Relaxed structures: InGaAs2

Films of InGaAs2 with (11-20) faces were cut to different thicknesses. Each has the bulk's composition, and bare surfaces. Indices refer to the conventional cell of the ordered crystal (R-3m). On the cubic axes of the simpler crystal in which Ga and In aren't told apart, (11-20) is of the type {110}. The in-plane lattice was held at the bulk's, and all atoms relaxed.

InGaAs2 (R-3m), relaxed in r2SCAN:
{"group": "R-3m", "cell": {"a": 3.885, "c": 19.186}, "sites": [["As", "6c", 0, 0, 0.2428], ["Ga", "3b", 0, 0, 0.5], ["In", "3a", 0, 0, 0]]}

InGaAs2 (R-3m), relaxed in PBEsol:
{"group": "R-3m", "cell": {"a": 3.858, "c": 19.14}, "sites": [["As", "6c", 0, 0, 0.2423], ["Ga", "3b", 0, 0, 0.5], ["In", "3a", 0, 0, 0]]}

The (11-20) surface of InGaAs2 (R-3m), 3.9 Å film, relaxed in r2SCAN:
8
Lattice="6.7766 -0.0101 0 -2.2178 6.353 0 0 0 14.9287" pbc="T T F"
As 1.296 1.516 6.322
As 3.263 4.827 6.322
In -1.109 3.177 6.902
Ga 3.388 -0.005 7.14
Ga 2.279 3.171 7.789
In 0 0 8.027
As 4.371 1.65 8.607
As 0.187 4.692 8.607

The (11-20) surface of InGaAs2 (R-3m), 3.9 Å film, relaxed in PBEsol:
8
Lattice="6.7575 0.0001 0 -2.2021 6.3081 0 0 0 14.9287" pbc="T T F"
As 1.314 1.527 6.301
As 3.242 4.781 6.301
In -1.101 3.154 6.927
Ga 3.379 0 7.084
Ga 2.278 3.154 7.845
In 0 0 8.002
As 4.343 1.627 8.628
As 0.213 4.681 8.628

The (11-20) surface of InGaAs2 (R-3m), 5.8 Å film, relaxed in r2SCAN:
12
Lattice="6.7766 -0.0101 0 -2.2178 6.353 0 0 0 16.8575" pbc="T T F"
As 1.661 2.029 6.232
As 2.898 4.314 6.232
In -1.109 3.177 6.338
Ga 3.388 -0.005 6.752
In 0 0 8.429
As 4.671 1.469 8.429
Ga 2.279 3.171 8.429
As -0.112 4.873 8.429
Ga 3.388 -0.005 10.105
In -1.109 3.177 10.52
As 1.661 2.029 10.625
As 2.898 4.314 10.625

The (11-20) surface of InGaAs2 (R-3m), 5.8 Å film, relaxed in PBEsol:
12
Lattice="6.7575 0.0001 0 -2.2021 6.3081 0 0 0 16.8575" pbc="T T F"
As 1.638 2.02 6.239
As 2.917 4.289 6.239
In -1.101 3.154 6.383
Ga 3.379 0 6.734
In 0 0 8.429
As 4.611 1.497 8.429
Ga 2.278 3.154 8.429
As -0.055 4.811 8.429
Ga 3.379 0 10.123
In -1.101 3.154 10.474
As 1.638 2.02 10.618
As 2.917 4.289 10.618

The (11-20) surface of InGaAs2 (R-3m), 7.7 Å film, relaxed in r2SCAN:
16
Lattice="6.7766 -0.0101 0 -2.2178 6.353 0 0 0 18.7862" pbc="T T F"
As 1.43 1.168 6
As 3.129 5.175 6
In -1.109 3.177 6.44
Ga 3.388 -0.005 7.049
Ga 2.279 3.171 7.175
In 0 0 8.027
As 3.834 1.914 8.686
As 0.725 4.429 8.686
As 1.834 1.252 10.101
As 2.725 5.091 10.101
In -1.109 3.177 10.759
Ga 3.388 -0.005 11.612
Ga 2.279 3.171 11.737
In 0 0 12.346
As 4.238 1.999 12.786
As 0.321 4.344 12.786

The (11-20) surface of InGaAs2 (R-3m), 7.7 Å film, relaxed in PBEsol:
16
Lattice="6.7575 0.0001 0 -2.2021 6.3081 0 0 0 18.7862" pbc="T T F"
As 1.375 1.153 6.035
As 3.181 5.155 6.035
In -1.101 3.154 6.639
Ga 3.379 0 7.025
Ga 2.278 3.154 7.192
In 0 0 8.105
As 3.849 1.883 8.696
As 0.707 4.425 8.696
As 1.808 1.271 10.09
As 2.748 5.037 10.09
In -1.101 3.154 10.681
Ga 3.379 0 11.594
Ga 2.278 3.154 11.761
In 0 0 12.147
As 4.282 2.001 12.752
As 0.274 4.307 12.752

The (11-20) surface of InGaAs2 (R-3m), 9.6 Å film, relaxed in r2SCAN:
20
Lattice="6.7766 -0.0101 0 -2.2178 6.353 0 0 0 20.715" pbc="T T F"
As 1.387 1.38 6.055
As 3.171 4.963 6.055
In -1.109 3.177 6.458
Ga 3.388 -0.005 6.846
Ga 2.279 3.171 7.488
In 0 0 7.88
As 4.096 1.82 8.502
As 0.463 4.523 8.502
Ga 3.388 -0.005 10.357
As 0.855 0.998 10.357
In -1.109 3.177 10.357
As 3.704 5.345 10.357
As 4.096 1.82 12.213
As 0.463 4.523 12.213
In 0 0 12.835
Ga 2.279 3.171 13.227
Ga 3.388 -0.005 13.869
In -1.109 3.177 14.257
As 1.387 1.38 14.66
As 3.171 4.963 14.66

The (11-20) surface of InGaAs2 (R-3m), 9.6 Å film, relaxed in PBEsol:
20
Lattice="6.7575 0.0001 0 -2.2021 6.3081 0 0 0 20.715" pbc="T T F"
As 1.344 1.406 6.067
As 3.212 4.902 6.067
In -1.101 3.154 6.526
Ga 3.379 0 6.825
Ga 2.278 3.154 7.528
In 0 0 7.898
As 4.09 1.791 8.527
As 0.465 4.518 8.527
Ga 3.379 0 10.357
As 0.858 1.01 10.357
In -1.101 3.154 10.357
As 3.697 5.299 10.357
As 4.09 1.791 12.188
As 0.465 4.518 12.188
In 0 0 12.817
Ga 2.278 3.154 13.187
Ga 3.379 0 13.89
In -1.101 3.154 14.189
As 1.344 1.406 14.648
As 3.212 4.902 14.648
